Ca3RhO6 (Fm-3m)

This crystal was derived from Ba3IrO6 (Fm-3m) by replacing Ba by Ca, then replacing Ir by Rh.

How was it computed?
VASP relaxed the cell in r2SCAN, with PBE PAW potentials (O, Ca_sv, Rh_pv), a 520 eV cutoff, Gaussian smearing of 0.1 eV. A copy was also relaxed with PBEsol (VASP) and the machine-learned potential MACE-MPA-0.

Computing times, on virtual CPUs of a shared Intel Xeon server
Method | k-points | One run
r2SCAN (VASP) | 6×6×6 | not given
PBEsol (VASP) | 6×6×6 | not given
MN15-L (VASP) | 6×6×6 | not given
SCAN (VASP) | 6×6×6 | not given
MACE-MPA-0 | n/a | under 1 s on 1 CPU
PBEsol+DMFT (w2dynamics) | 12×12×12 | 19 min on 8 CPUs
One run is the wall time to compute the 10-atom cell from scratch, at fixed geometry with those k-points, plus any analysis of its bands, orbitals and charges, which differs between methods. DMFT's k-points and times are for primitive cells, which can have fewer atoms, and one run covers its bands and all the iterations of its loop.

A machine-learned potential finds that this structure, once disturbed, distorts and gains at least 157 meV per atom. Optical values are for the mean permittivity over polarisations, from direct transitions, broadened by 0.1 eV or more, and lack excitons, local fields and phonons. They have a k-mesh of their own (12×12×12), which can leave them a few per cent off. Free electrons have Gaussian fillings of 0.2 eV here, and an assumed damping of 0.1 eV. In tests on known metals, the reflectance of orange or red light was typically 5 points off, but up to 30 in coloured ones such as copper and gold.

Where are the atoms?
The crystal is cubic (Fm-3m). Its primitive cell in POSCAR format:
Ca3RhO6
1.0
0 4.0519 4.0519
4.0519 0 4.0519
4.0519 4.0519 0
O Ca Rh
6 3 1
Direct
0.7332 0.2668 0.2668
0.2668 0.7332 0.7332
0.2668 0.7332 0.2668
0.7332 0.2668 0.7332
0.2668 0.2668 0.7332
0.7332 0.7332 0.2668
0 0 0
0.25 0.25 0.25
0.75 0.75 0.75
0.5 0.5 0.5

What is known of its stability?
At 0 K, MACE-MPA-0 finds it unstable, with imaginary vibration at the zone centre (down to 226i cm⁻¹).

What does the calculation predict?
Property | Method and value
Formation energy (eV/atom) | r2SCAN gives −2.033, PBEsol gives −1.941
Volume per atom (Å³) | r2SCAN gives 13.30, PBEsol gives 13.09, MACE-MPA-0 gives 13.77
Reflectance at 589 nm (%) | r2SCAN gives 12.1, PBEsol gives 9.9
Refractive index at 589 nm | r2SCAN gives 1.12, PBEsol gives 1.21

It has no band gap in r2SCAN, and the states at the Fermi level are mainly Rh d and O p. The hybrid HSE06 in the program VASP has no result, as it failed a test of convergence. Dynamical mean-field theory (PBEsol+DMFT in w2dynamics; U = 4.5 eV and J = 0.67 eV on Rh d; a static U of 8 eV on O p) describes the paramagnet at 600 K. Such results depend on U and J, and some true Mott insulators stay metals. The paramagnet is a bad metal, in which d electrons of Rh scatter too strongly to form quasiparticles, so it has no mass enhancement. It has unscreened d moments of up to 1.7 μB.